Relaxed structures: Y4AsSb3

In Y4AsSb3, a fraction x of the Sb atoms was replaced by Bi. Every composition used one cell of 8 atoms with 3 of these sites, and the atoms and the lattice relaxed.

Y4AsSb3 (Cmmm), relaxed in mBEEF (VASP):
{"group": "Cmmm", "cell": {"a": 8.657, "b": 12.225, "c": 4.31}, "sites": [["As", "2d", 0, 0, 0.5], ["Sb", "2c", 0, 0.5, 0.5], ["Sb", "4e", 0.25, 0.25, 0], ["Y", "4g", 0.2392, 0, 0], ["Y", "4j", 0, 0.244, 0.5]]}

Y4AsSb3 (Cmmm), relaxed in HSE06 (our DFT code):
{"group": "Cmmm", "cell": {"a": 8.643, "b": 12.2, "c": 4.303}, "sites": [["As", "2d", 0, 0, 0.5], ["Sb", "2c", 0, 0.5, 0.5], ["Sb", "4e", 0.25, 0.25, 0], ["Y", "4g", 0.2391, 0, 0], ["Y", "4j", 0, 0.2442, 0.5]]}

Y4AsSb3 (Cmmm), relaxed in LDA (CP2K):
{"group": "Cmmm", "cell": {"a": 8.456, "b": 11.935, "c": 4.209}, "sites": [["As", "2d", 0, 0, 0.5], ["Sb", "2c", 0, 0.5, 0.5], ["Sb", "4e", 0.25, 0.25, 0], ["Y", "4g", 0.238, 0, 0], ["Y", "4j", 0, 0.2437, 0.5]]}

Y4AsBiSb2 (Cmmm), relaxed in PBEsol (our DFT code):
{"group": "Cmmm", "cell": {"a": 8.596, "b": 12.109, "c": 4.263}, "sites": [["As", "2d", 0, 0, 0.5], ["Bi", "2c", 0, 0.5, 0.5], ["Sb", "4e", 0.25, 0.25, 0], ["Y", "4g", 0.234, 0, 0], ["Y", "4j", 0, 0.2417, 0.5]]}

Y4AsBiSb2 (Cmmm), relaxed in mBEEF (VASP):
{"group": "Cmmm", "cell": {"a": 8.701, "b": 12.266, "c": 4.32}, "sites": [["As", "2d", 0, 0, 0.5], ["Bi", "2c", 0, 0.5, 0.5], ["Sb", "4e", 0.25, 0.25, 0], ["Y", "4g", 0.2346, 0, 0], ["Y", "4j", 0, 0.2427, 0.5]]}

Y4AsBiSb2 (Cmmm), relaxed in HSE06 (our DFT code):
{"group": "Cmmm", "cell": {"a": 8.694, "b": 12.252, "c": 4.313}, "sites": [["As", "2d", 0, 0, 0.5], ["Bi", "2c", 0, 0.5, 0.5], ["Sb", "4e", 0.25, 0.25, 0], ["Y", "4g", 0.2355, 0, 0], ["Y", "4j", 0, 0.2425, 0.5]]}

Y4AsBiSb2 (Cmmm), relaxed in LDA (CP2K):
{"group": "Cmmm", "cell": {"a": 8.504, "b": 11.984, "c": 4.221}, "sites": [["As", "2d", 0, 0, 0.5], ["Bi", "2c", 0, 0.5, 0.5], ["Sb", "4e", 0.25, 0.25, 0], ["Y", "4g", 0.2344, 0, 0], ["Y", "4j", 0, 0.2419, 0.5]]}

Y4AsBi2Sb (Cmmm), relaxed in PBEsol (our DFT code):
{"group": "Cmmm", "cell": {"a": 8.63, "b": 12.18, "c": 4.297}, "sites": [["As", "2d", 0, 0, 0.5], ["Bi", "4e", 0.25, 0.25, 0], ["Sb", "2c", 0, 0.5, 0.5], ["Y", "4g", 0.2381, 0, 0], ["Y", "4j", 0, 0.2434, 0.5]]}

Y4AsBi2Sb (Cmmm), relaxed in HSE06 (our DFT code):
{"group": "Cmmm", "cell": {"a": 8.726, "b": 12.317, "c": 4.345}, "sites": [["As", "2d", 0, 0, 0.5], ["Bi", "4e", 0.25, 0.25, 0], ["Sb", "2c", 0, 0.5, 0.5], ["Y", "4g", 0.2391, 0, 0], ["Y", "4j", 0, 0.2439, 0.5]]}

Y4AsBi2Sb (Cmmm), relaxed in LDA (CP2K):
{"group": "Cmmm", "cell": {"a": 8.533, "b": 12.046, "c": 4.249}, "sites": [["As", "2d", 0, 0, 0.5], ["Bi", "4e", 0.25, 0.25, 0], ["Sb", "2c", 0, 0.5, 0.5], ["Y", "4g", 0.2381, 0, 0], ["Y", "4j", 0, 0.2434, 0.5]]}

Y4AsBi3 (Cmmm), relaxed in PBEsol (our DFT code):
{"group": "Cmmm", "cell": {"a": 8.684, "b": 12.235, "c": 4.309}, "sites": [["As", "2d", 0, 0, 0.5], ["Bi", "2c", 0, 0.5, 0.5], ["Bi", "4e", 0.25, 0.25, 0], ["Y", "4g", 0.2339, 0, 0], ["Y", "4j", 0, 0.2412, 0.5]]}

Y4AsBi3 (Cmmm), relaxed in mBEEF (VASP):
{"group": "Cmmm", "cell": {"a": 8.774, "b": 12.374, "c": 4.357}, "sites": [["As", "2d", 0, 0, 0.5], ["Bi", "2c", 0, 0.5, 0.5], ["Bi", "4e", 0.25, 0.25, 0], ["Y", "4g", 0.2346, 0, 0], ["Y", "4j", 0, 0.2421, 0.5]]}

Y4AsBi3 (Cmmm), relaxed in HSE06 (our DFT code):
{"group": "Cmmm", "cell": {"a": 8.778, "b": 12.371, "c": 4.356}, "sites": [["As", "2d", 0, 0, 0.5], ["Bi", "2c", 0, 0.5, 0.5], ["Bi", "4e", 0.25, 0.25, 0], ["Y", "4g", 0.2355, 0, 0], ["Y", "4j", 0, 0.2421, 0.5]]}

Y4AsBi3 (Cmmm), relaxed in LDA (CP2K):
{"group": "Cmmm", "cell": {"a": 8.581, "b": 12.094, "c": 4.26}, "sites": [["As", "2d", 0, 0, 0.5], ["Bi", "2c", 0, 0.5, 0.5], ["Bi", "4e", 0.25, 0.25, 0], ["Y", "4g", 0.2344, 0, 0], ["Y", "4j", 0, 0.2415, 0.5]]}
